Relaxed structures: Cs2Sr2AsBi

One point defect at a time was put into Cs2Sr2AsBi: As vacancy; As interstitial. The perfect cell has 24 atoms. Its lattice was held, and the atoms relaxed.

Cs2Sr2AsBi (P4mm), relaxed in HSE06:
{"group": "P4mm", "cell": {"a": 5.629, "c": 8.726}, "sites": [["As", "1a", 0, 0, 0.812], ["Bi", "1b", 0.5, 0.5, 0.4329], ["Cs", "1a", 0, 0, 0.2538], ["Cs", "1b", 0.5, 0.5, 0.0009], ["Sr", "2c", 0, 0.5, 0.6459]]}

A neutral As vacancy in Cs2Sr2AsBi (P4mm), 24-atom cell, spin-polarized, relaxed in HSE06:
{"group": "I4mm", "cell": {"a": 11.257, "c": 17.452}, "sites": [["As", "2a", 0, 0, 0.8447], ["As", "4b", 0, 0.5, 0.3464], ["Bi", "8c", 0.2487, 0.2487, 0.5325], ["Cs", "2a", 0, 0, 0.1233], ["Cs", "2a", 0, 0, 0.6191], ["Cs", "4b", 0, 0.5, 0.1254], ["Cs", "8c", 0.2333, 0.2333, 0.7469], ["Sr", "8d", 0, 0.2499, 0.9292], ["Sr", "8d", 0, 0.2518, 0.4274]]}

A neutral As vacancy in Cs2Sr2AsBi (P4mm), 24-atom cell, spin-polarized, relaxed in PBEsol:
{"group": "I4mm", "cell": {"a": 11.092, "c": 17.155}, "sites": [["As", "2a", 0, 0, 0.8429], ["As", "4b", 0, 0.5, 0.3441], ["Bi", "8c", 0.2479, 0.2479, 0.534], ["Cs", "2a", 0, 0, 0.1269], ["Cs", "2a", 0, 0, 0.6195], ["Cs", "4b", 0, 0.5, 0.1254], ["Cs", "8c", 0.2325, 0.2325, 0.7479], ["Sr", "8d", 0, 0.2498, 0.9291], ["Sr", "8d", 0, 0.2525, 0.4257]]}

A neutral As vacancy in Cs2Sr2AsBi (P4mm), 24-atom cell, spin-polarized, relaxed in r2SCAN:
{"group": "I4mm", "cell": {"a": 11.248, "c": 17.433}, "sites": [["As", "2a", 0, 0, 0.845], ["As", "4b", 0, 0.5, 0.3463], ["Bi", "8c", 0.2489, 0.2489, 0.5324], ["Cs", "2a", 0, 0, 0.1224], ["Cs", "2a", 0, 0, 0.6207], ["Cs", "4b", 0, 0.5, 0.1261], ["Cs", "8c", 0.2331, 0.2331, 0.747], ["Sr", "8d", 0, 0.2503, 0.9289], ["Sr", "8d", 0, 0.2504, 0.4272]]}

A neutral As vacancy in Cs2Sr2AsBi (P4mm), 24-atom cell, spin-polarized, relaxed in r2SCAN+D3(BJ):
{"group": "I4mm", "cell": {"a": 11.146, "c": 17.314}, "sites": [["As", "2a", 0, 0, 0.8439], ["As", "4b", 0, 0.5, 0.3446], ["Bi", "8c", 0.2487, 0.2487, 0.5333], ["Cs", "2a", 0, 0, 0.1242], ["Cs", "2a", 0, 0, 0.6216], ["Cs", "4b", 0, 0.5, 0.126], ["Cs", "8c", 0.233, 0.233, 0.7474], ["Sr", "8d", 0, 0.249, 0.4264], ["Sr", "8d", 0, 0.2505, 0.9289]]}

A neutral As interstitial in Cs2Sr2AsBi (P4mm), 24-atom cell, spin-polarized, relaxed in HSE06:
25
Lattice="0 -11.2573 0 -11.2573 0 0 -5.6286 5.6286 -8.7261" pbc="T T T"
Cs -11.451 -5.526 -8.687
Cs -16.557 -0.443 -8.663
Cs -10.916 0.862 -8.477
Cs -8.625 -2.767 -6.646
Cs -14.228 2.773 -6.551
Cs -8.093 2.988 -6.482
Cs -13.931 -2.785 -6.118
Bi -5.509 -5.584 -4.958
Bi -11.126 -5.532 -4.886
Bi -11.249 -0.058 -4.901
Bi -5.52 0.14 -4.923
Sr -11.34 -8.424 -3.332
Sr -8.37 -0.105 -3.318
Sr -5.53 -2.733 -3.153
Sr -2.729 -5.577 -3.001
Sr -8.272 -5.483 -3.046
Sr -2.77 0.064 -3.014
Sr -5.547 -8.292 -2.885
Sr -11.17 -2.783 -2.914
As -8.649 -8.693 -1.863
As -2.659 -8.401 -1.635
As -8.295 -2.693 -1.623
As -2.757 -2.728 -1.625
As -7.38 -7.228 -0.539
Cs -11.217 -11.052 -0.035

A neutral As interstitial in Cs2Sr2AsBi (P4mm), 24-atom cell, spin-polarized, relaxed in PBEsol:
25
Lattice="0 -11.0919 0 -11.0919 0 0 -5.5459 5.5459 -8.5774" pbc="T T T"
Cs -11.385 -5.278 -8.545
Cs -16.29 -0.399 -8.535
Cs -10.755 0.894 -8.334
Cs -8.489 -2.731 -6.532
Cs -13.979 2.745 -6.443
Cs -8.017 2.961 -6.38
Cs -13.766 -2.751 -6.024
Bi -5.432 -5.496 -4.909
Bi -5.449 0.133 -4.861
Bi -10.961 -5.461 -4.84
Bi -11.104 -0.078 -4.848
Sr -11.159 -8.306 -3.275
Sr -8.263 -0.112 -3.237
Sr -5.458 -2.701 -3.073
Sr -2.687 -5.494 -2.952
Sr -5.441 -8.173 -2.887
Sr -8.144 -5.472 -2.95
Sr -11.001 -2.767 -2.871
Sr -2.738 0.05 -2.939
As -8.523 -8.562 -1.81
As -2.615 -8.277 -1.586
As -8.185 -2.679 -1.558
As -2.703 -2.699 -1.577
As -7.149 -7.148 -0.499
Cs -11.052 -10.932 -0.049

A neutral As interstitial in Cs2Sr2AsBi (P4mm), 24-atom cell, spin-polarized, relaxed in r2SCAN:
25
Lattice="0 -11.2479 0 -11.2479 0 0 -5.6239 5.6239 -8.7163" pbc="T T T"
Cs -11.451 -5.424 -8.679
Cs -16.527 -0.415 -8.659
Cs -10.906 0.9 -8.455
Cs -8.586 -2.752 -6.647
Cs -14.181 2.762 -6.557
Cs -8.107 2.98 -6.49
Cs -13.954 -2.798 -6.148
Bi -5.508 -5.579 -4.95
Bi -11.118 -5.551 -4.883
Bi -11.24 -0.06 -4.895
Bi -5.525 0.131 -4.914
Sr -11.321 -8.427 -3.302
Sr -8.367 -0.101 -3.296
Sr -5.527 -2.734 -3.134
Sr -2.729 -5.579 -2.997
Sr -8.268 -5.491 -3.037
Sr -2.772 0.057 -3.017
Sr -5.545 -8.286 -2.89
Sr -11.161 -2.792 -2.933
As -8.64 -8.693 -1.812
As -2.666 -8.404 -1.637
As -8.299 -2.699 -1.623
As -2.744 -2.731 -1.63
As -7.344 -7.193 -0.538
Cs -11.225 -11.104 -0.036

A neutral As interstitial in Cs2Sr2AsBi (P4mm), 24-atom cell, spin-polarized, relaxed in r2SCAN+D3(BJ):
25
Lattice="0 -11.1463 0 -11.1463 0 0 -5.5732 5.5732 -8.6568" pbc="T T T"
Cs -11.323 -5.357 -8.627
Cs -16.392 -0.372 -8.609
Cs -10.801 0.929 -8.391
Cs -8.489 -2.723 -6.6
Cs -14.036 2.743 -6.518
Cs -8.041 2.951 -6.45
Cs -13.854 -2.793 -6.13
Bi -11.022 -5.513 -4.875
Bi -5.462 -5.533 -4.934
Bi -11.14 -0.063 -4.885
Bi -5.481 0.128 -4.899
Sr -11.213 -8.356 -3.268
Sr -8.295 -0.099 -3.265
Sr -5.479 -2.714 -3.109
Sr -8.198 -5.455 -3.02
Sr -2.707 -5.533 -2.974
Sr -2.747 0.054 -3.003
Sr -5.499 -8.213 -2.874
Sr -11.06 -2.773 -2.929
As -8.563 -8.621 -1.751
As -2.645 -8.332 -1.602
As -8.23 -2.682 -1.591
As -2.71 -2.704 -1.598
As -7.258 -7.103 -0.516
Cs -11.134 -11.038 -0.038
